Y5SbAs4 (Immm)

Y5SbAs4 was modelled from Y5SbBi4 (Immm) by replacing Bi by As.

How was it computed?
We optimised the atoms and lattice with plane-wave r2SCAN in our DFT code, keeping the symmetry. For comparison we relaxed it with PBEsol (our DFT code), the machine-learned potential SevenNet-l3i5 and MS-PBEl (VASP).

Computing times, on virtual CPUs of a shared AMD EPYC server
Method | k-points | One run
r2SCAN (our DFT code) | 8×8×8 | 86 s on 2 CPUs
PBEsol (our DFT code) | 8×8×8 | 97 s on 1 CPU
SCAN (VASP) | 8×8×8 | not given
MS-PBEl (VASP) | 8×8×8 | not given
HSE06 (our DFT code) | 8×8×8 | 63 s on 16 CPUs
SevenNet-l3i5 | n/a | under 1 s on 1 CPU
One run is the wall time to compute the 10-atom cell from scratch, at fixed geometry with those k-points, plus any analysis of its bands, orbitals and charges, which differs between methods.

MS-PBEl is a meta-GGA “made simple”, meant for molecules on metals. The density of states is a broadened average over interpolated bands, and can be 20% or more from the value at the Fermi level itself.

What does the calculation predict?
Property | r2SCAN | PBEsol | SevenNet-l3i5 | MS-PBEl
Formation energy (eV/atom) | −1.733 | −1.493 | −1.454 | −1.536
Volume per atom (Å³) | 25.73 | 24.71 | 25.95 | 25.86
Bulk modulus (GPa) | n/a | 78 | 72 | n/a
Density of states at E_F (states/eV per atom) | 0.09 | 0.13 | n/a | 0.11
Shear modulus (GPa) | n/a | 50 | 37 | n/a
Debye temperature from elasticity (K) | n/a | 331 | 289 | n/a
Highest phonon at Γ (cm⁻¹) | 217 | 226 | 189 | n/a

It has no band gap in r2SCAN, and the states at the Fermi level are mainly Y d and As p. It has none in HSE06 either.

What is known of its stability?
At 0 K, r2SCAN finds no imaginary vibration at the zone centre.

Where are the atoms?
The crystal is orthorhombic (Immm). Its primitive cell in extended XYZ format, in Å:
10
Lattice="-4.1616 0 0 0 5.9178 0 2.0808 -2.9589 -10.4487" pbc="T T T"
Y 0 0 0
Y -2.081 2.959 -6.293
Y 0 0 -4.156
Y -2.081 2.959 -2.237
Y 0 0 -8.212
Sb 0 2.959 0
As 0 2.959 -8.343
As -2.081 0 -2.106
As 0 2.959 -4.237
As -2.081 0 -6.212